Relaxed structures: MnCoPdNi

Films of MnCoPdNi with (110) faces were cut to different thicknesses. Each has the bulk's composition, and bare surfaces. Indices refer to the conventional cell of the ordered crystal (Pmm2). The in-plane lattice was held at the bulk's, and all atoms relaxed.

The (110) surface of MnCoPdNi (Pmm2), 6.4 Å film, spin-polarized, relaxed in PBEsol (VASP):
12
Lattice="4.4273 0 0 0 5.2007 0 0 0 17.2345" pbc="T T F"
Mn 1.552 2.654 6.365
Pd 3.756 1.279 6.459
Ni 3.807 3.948 6.624
Co 1.642 5.061 6.648
Pd 0.923 1.338 8.617
Mn 3.136 2.683 8.617
Ni 0.923 3.959 8.617
Co 3.136 5.141 8.617
Ni 2.466 3.948 10.611
Co 0.204 5.061 10.587
Pd 2.516 1.279 10.776
Mn 0.294 2.654 10.87
